Relaxed structures: Sr2Mg5In3

In Sr2Mg5In3, one Sr atom in 6 was replaced by Ba or Eu. All runs used one cell of 30 atoms, in which the atoms and the lattice relaxed.

Sr2Mg5In3 (C222), relaxed in PBEsol:
{"group": "C222", "cell": {"a": 6.476, "b": 6.509, "c": 13.265}, "sites": [["In", "2d", 0, 0, 0.5], ["In", "4k", 0.25, 0.25, 0.3616], ["Mg", "2a", 0, 0, 0], ["Mg", "2b", 0, 0.5, 0], ["Mg", "2c", 0, 0.5, 0.5], ["Mg", "4k", 0.25, 0.25, 0.1489], ["Sr", "4k", 0.25, 0.25, 0.7318]]}

Sr2Mg5In3 (C222), relaxed in r2SCAN:
{"group": "C222", "cell": {"a": 6.547, "b": 6.573, "c": 13.315}, "sites": [["In", "2d", 0, 0, 0.5], ["In", "4k", 0.25, 0.25, 0.362], ["Mg", "2a", 0, 0, 0], ["Mg", "2b", 0, 0.5, 0], ["Mg", "2c", 0, 0.5, 0.5], ["Mg", "4k", 0.25, 0.25, 0.1483], ["Sr", "4k", 0.25, 0.25, 0.7341]]}

Ba substituting for Sr in Sr2Mg5In3 (C222), 1 in 6, relaxed in PBEsol:
30
Lattice="4.6282 4.6235 0 4.6005 -9.2192 0 0 0 -13.2441" pbc="T T T"
Mg 4.592 -4.606 -13.23
Mg 6.921 -2.283 -13.237
Mg 0.017 0.001 -13.23
Mg 2.317 2.301 -13.237
Mg 6.919 -4.6 -11.287
Mg 2.364 -0.039 -11.283
Mg 6.873 0.058 -11.283
Ba 4.605 -6.912 -9.747
Sr 4.617 -2.305 -9.675
Sr 4.621 2.324 -9.675
In 6.919 -4.6 -8.431
In 2.338 -0.014 -8.442
In 6.9 0.033 -8.442
In 4.598 -4.614 -6.624
Mg 2.305 -2.302 -6.601
Mg 6.928 -2.285 -6.618
In 0.012 0.009 -6.624
In 4.619 0.009 -6.594
Mg 2.31 2.303 -6.618
In 4.605 -6.912 -4.784
In 4.623 -2.313 -4.793
In 4.615 2.331 -4.793
Sr 6.919 -4.6 -3.55
Sr 2.317 0.004 -3.552
Sr 6.921 0.014 -3.552
Mg 4.605 -6.912 -1.96
Mg 4.629 -2.323 -1.974
Mg 4.609 2.342 -1.974
Mg 4.619 0.009 -0.054
Mg 2.305 -2.302 -0.042

Ba substituting for Sr in Sr2Mg5In3 (C222), 1 in 6, relaxed in r2SCAN:
30
Lattice="4.6751 4.6726 0 4.6549 -9.325 0 0 0 -13.3006" pbc="T T T"
Mg 4.643 -4.656 -13.296
Mg 0.019 -0.003 -13.296
Mg 6.996 -4.656 -11.351
Mg 2.386 -0.039 -11.34
Mg 6.95 0.052 -11.34
Ba 4.658 -6.992 -9.806
Sr 4.667 -2.333 -9.747
Sr 4.67 2.347 -9.747
In 6.996 -4.656 -8.458
In 2.364 -0.018 -8.471
In 6.973 0.032 -8.471
In 4.649 -4.665 -6.648
Mg 2.331 -2.33 -6.629
Mg 6.999 -2.313 -6.643
In 0.013 0.006 -6.648
In 4.668 0.007 -6.622
Mg 2.338 2.327 -6.643
In 4.658 -6.992 -4.811
In 4.671 -2.338 -4.816
In 4.665 2.352 -4.816
Sr 6.996 -4.656 -3.535
Sr 2.339 0.004 -3.54
Sr 6.998 0.009 -3.54
Mg 4.658 -6.992 -1.961
Mg 4.673 -2.344 -1.976
Mg 4.663 2.357 -1.976
Mg 2.331 -2.33 -0.036
Mg 6.992 -2.31 0.001
Mg 4.668 0.007 -0.048
Mg 2.344 2.324 0.001

Eu substituting for Sr in Sr2Mg5In3 (C222), 1 in 6, spin-polarized, relaxed in PBEsol:
30
Lattice="4.5839 4.5908 0 4.5508 -9.1484 0 0 0 -13.2571" pbc="T T T"
Mg 2.281 -2.284 -13.209
Mg 4.573 0.011 -13.207
Mg 2.342 -4.634 -11.278
Mg 6.848 -4.563 -11.274
Mg 2.22 0.065 -11.278
Sr 4.558 -2.262 -9.72
Sr 4.588 2.284 -9.72
Eu 4.556 -6.858 -9.608
In 2.294 -4.595 -8.474
In 6.848 -4.563 -8.483
In 2.268 0.026 -8.474
Mg 6.839 -6.845 -6.638
In 4.567 -4.575 -6.634
In 9.129 -4.551 -6.634
Mg 2.281 -2.284 -6.649
Mg 6.858 -2.282 -6.638
In 4.573 0.011 -6.643
In 4.556 -6.858 -4.795
In 4.568 -2.279 -4.801
In 4.577 2.301 -4.801
Sr 2.281 -4.577 -3.562
Sr 2.281 0.008 -3.562
Sr 6.848 -4.563 -3.538
Mg 4.556 -6.858 -1.981
Mg 4.548 -2.256 -1.969
Mg 4.597 2.278 -1.969
Mg 6.838 -6.841 -0.011
Mg 4.578 -4.57 -0.02
Mg 9.119 -4.556 -0.02
Mg 6.858 -2.285 -0.011

Eu substituting for Sr in Sr2Mg5In3 (C222), 1 in 6, spin-polarized, relaxed in r2SCAN:
30
Lattice="4.6336 4.6367 0 4.6082 -9.248 0 0 0 -13.3046" pbc="T T T"
Mg 2.308 -2.31 -13.28
Mg 4.625 0.008 -13.273
Mg 2.35 -4.662 -11.327
Mg 6.929 -4.615 -11.319
Mg 2.266 0.043 -11.327
Sr 4.615 -2.292 -9.778
Sr 4.635 2.309 -9.778
Eu 4.612 -6.934 -9.712
In 2.32 -4.639 -8.496
In 6.929 -4.615 -8.502
In 2.296 0.02 -8.496
Mg 6.919 -6.924 -6.66
In 4.621 -4.625 -6.656
In 9.237 -4.606 -6.656
Mg 2.308 -2.31 -6.665
Mg 6.939 -2.307 -6.66
In 4.625 0.008 -6.665
In 4.612 -6.934 -4.816
In 4.623 -2.304 -4.823
In 4.627 2.321 -4.823
Sr 2.308 -4.624 -3.543
Sr 6.929 -4.615 -3.531
Sr 2.309 0.004 -3.543
Mg 4.612 -6.934 -1.977
Mg 4.615 -2.293 -1.97
Mg 4.635 2.31 -1.97
Mg 6.918 -6.922 -0.002
Mg 4.63 -4.622 -0.008
Mg 9.229 -4.609 -0.008
Mg 6.94 -2.309 -0.002
